Trigonal Ga2PBr from first principles

This crystal was modelled from Ga2PCl (P3m1; itself made from GaSe by substitution) by replacing Cl by Br.

Method
rev-vdW-DF2: plane-wave DFT (VASP), gave the structure

Computing times, on virtual CPUs of a shared server
Method | k-points | One run
rev-vdW-DF2 (VASP) | 9×9×1 | not given
MS2 (GPAW) | 9×9×1 | 4.4 min on 6 CPUs
One run is the wall time to compute the 16-atom cell from scratch, at fixed geometry with those k-points, plus any analysis of its bands, orbitals and charges, which differs between methods.

A machine-learned potential finds that this structure, once disturbed, distorts and gains at least 155 meV per atom. The density of states is a broadened average over interpolated bands, and can be 20% or more from the value at the Fermi level itself. The formation energy's elemental references include the Br2 molecule and orthorhombic P.

Structure
The crystal is trigonal (P3m1). Its primitive cell in extended XYZ format, in Å:
16
Lattice="3.9112 0 0 -1.9556 3.3872 0 0 0 33.9642" pbc="T T T"
P 0 0 11.603
P 0 0 7.637
P 0 2.258 17.822
P 0 2.258 13.856
Br 0 0 21.083
Br 1.956 1.129 31.376
Br 1.956 1.129 4.532
Br 0 0 28.204
Ga 0 2.258 8.201
Ga 0 0 17.26
Ga 1.956 1.129 22.733
Ga 0 0 2.879
Ga 0 2.258 11.005
Ga 1.956 1.129 26.556
Ga 0 0 33.025
Ga 0 0 14.45

Properties
Formation energy (eV/atom): rev-vdW-DF2 gives −0.277
Volume per atom (Å³): rev-vdW-DF2 gives 28.12
Density of states within 0.4 eV of E_F (states/eV per atom): rev-vdW-DF2 gives 0.14

It has no band gap in rev-vdW-DF2. Local-orbital LDA in the program SIESTA disagrees on the volume per atom, giving 25.97 Å³.